Relaxed structures: NiCu

In NiCu, every Cu atom was replaced by Al, Zn or Ru. Each began in the structure of NiCu, and the atoms and the lattice relaxed within its symmetry.

NiCu (P4/mmm), relaxed in AM05 (VASP):
{"group": "P4/mmm", "cell": {"a": 2.464, "c": 3.548}, "sites": [["Cu", "1d", 0.5, 0.5, 0.5], ["Ni", "1a", 0, 0, 0]]}

NiZn (P4/mmm), relaxed in AM05 (VASP):
{"group": "P4/mmm", "cell": {"a": 2.677, "c": 3.204}, "sites": [["Ni", "1a", 0, 0, 0], ["Zn", "1d", 0.5, 0.5, 0.5]]}

NiRu (P4/mmm), relaxed in AM05 (VASP):
{"group": "P4/mmm", "cell": {"a": 2.551, "c": 3.629}, "sites": [["Ni", "1a", 0, 0, 0], ["Ru", "1d", 0.5, 0.5, 0.5]]}

NiAl (P4/mmm), held on the lattice of NiCu, spin-polarized, relaxed in PBEsol (our DFT code):
{"group": "P4/mmm", "cell": {"a": 2.465, "c": 3.547}, "sites": [["Al", "1d", 0.5, 0.5, 0.5], ["Ni", "1a", 0, 0, 0]]}

NiAl (P4/mmm), held on the lattice of NiCu, spin-polarized, relaxed in AM05 (VASP):
{"group": "P4/mmm", "cell": {"a": 2.464, "c": 3.548}, "sites": [["Al", "1d", 0.5, 0.5, 0.5], ["Ni", "1a", 0, 0, 0]]}
